Relaxed structures: CsMg4PAs2

One point defect at a time was put into CsMg4PAs2: P interstitial; Cs interstitial. The perfect cell has 32 atoms. Its lattice was held, and the atoms relaxed.

A neutral P interstitial in CsMg4PAs2 (P4/mmm), 32-atom cell, relaxed in PBEsol:
{"group": "I4/mmm", "cell": {"a": 8.824, "c": 21.085}, "sites": [["As", "4e", 0, 0, 0.1492], ["As", "4e", 0, 0, 0.3635], ["As", "8g", 0, 0.5, 0.1416], ["Cs", "8f", 0.25, 0.25, 0.25], ["Mg", "16n", 0, 0.2443, 0.0785], ["Mg", "16n", 0, 0.2566, 0.4274], ["P", "2b", 0, 0, 0.5], ["P", "8h", 0.2364, 0.2364, 0]]}

A neutral P interstitial in CsMg4PAs2 (P4/mmm), 32-atom cell, relaxed in r2SCAN:
{"group": "I4/mmm", "cell": {"a": 8.865, "c": 21.462}, "sites": [["As", "4e", 0, 0, 0.1454], ["As", "4e", 0, 0, 0.3661], ["As", "8g", 0, 0.5, 0.1377], ["Cs", "8f", 0.25, 0.25, 0.25], ["Mg", "16n", 0, 0.2443, 0.0772], ["Mg", "16n", 0, 0.2558, 0.4285], ["P", "2b", 0, 0, 0.5], ["P", "8h", 0.2354, 0.2354, 0]]}

A neutral Cs interstitial in CsMg4PAs2 (P4/mmm), 32-atom cell, relaxed in PBEsol:
33
Lattice="0 8.8238 0 -8.8238 0 0 4.4119 4.4119 10.5424" pbc="T T T"
Cs -6.011 2.328 0.941
As -2.371 2.201 2.182
As -6.633 6.58 2.164
As -2.231 6.614 2.167
Mg -2.273 4.466 3.631
Mg -4.39 6.602 3.629
Mg -0.093 6.604 3.624
Mg -2.272 8.753 3.633
Mg -0.344 2.198 3.77
Mg -6.653 8.54 3.841
Mg -6.658 4.659 3.885
As -6.721 2.182 4.009
Mg -4.218 2.195 3.992
P -4.348 4.511 5.333
P -0.148 4.519 5.298
P -4.347 8.705 5.329
P -0.149 8.698 5.292
Mg 0.034 11.028 6.726
Mg 2.198 4.434 6.834
Mg 2.197 8.823 6.801
Mg -2.221 4.441 6.913
Mg -4.422 6.614 6.917
Mg -0.081 6.615 6.922
Mg -2.221 8.775 6.917
Mg -4.367 11.03 6.898
As 2.241 11.042 8.193
As -2.274 6.601 8.346
As 2.158 6.633 8.276
As -2.145 11.021 8.259
Cs 0.36 9.216 10.245
Cs 0.296 12.919 10.272
Cs 4.264 8.974 10.386
Cs 4.285 13.103 10.41
